Computed properties of ZrMoPCl (Pmm2)

ZrMoPCl was built from ZrMoPI (Pmm2; itself made from TaS by substitution) by replacing I by Cl.

How was it computed?
Structure relaxed by PBE+D3(BJ) in the program GPAW.

Computing times, on virtual CPUs of a shared server
Method | k-points | One run
PBE+D3(BJ) (GPAW) | 10×10×5 | 1.8 min on 2 CPUs
r2SCAN (VASP) | 10×10×5 | not given
One run is the wall time to compute the 4-atom cell from scratch, at fixed geometry with those k-points, plus any analysis of its bands, orbitals and charges, which differs between methods.

A machine-learned potential finds that this structure, once disturbed, distorts and gains at least 39 meV per atom. The density of states is a broadened average over interpolated bands, and can be 20% or more from the value at the Fermi level itself. The formation energy's elemental references include orthorhombic P. The Fermi velocity is from interpolated bands, which at times puts it 10 to 20% too low.

Where are the atoms?
The crystal is orthorhombic (Pmm2). Its primitive cell in fractional coordinates:
a, b, c = 3.213, 3.442, 6.073 Å; α, β, γ = 90°, 90°, 90°
P 0.5 0.5 0.4914
Zr 0.5 0 0.797
Mo 0 0 0.38
Cl 0 0.5 0.9982

What does the calculation predict?
Property | PBE+D3(BJ)
Formation energy (eV/atom) | −0.760
Volume per atom (Å³) | 16.79
Density of states at E_F (states/eV per atom) | 0.46
Mean Fermi velocity (10⁵ m/s) | 2.7

It has no band gap in PBE+D3(BJ), and the states at the Fermi level are mainly Mo d and Zr d.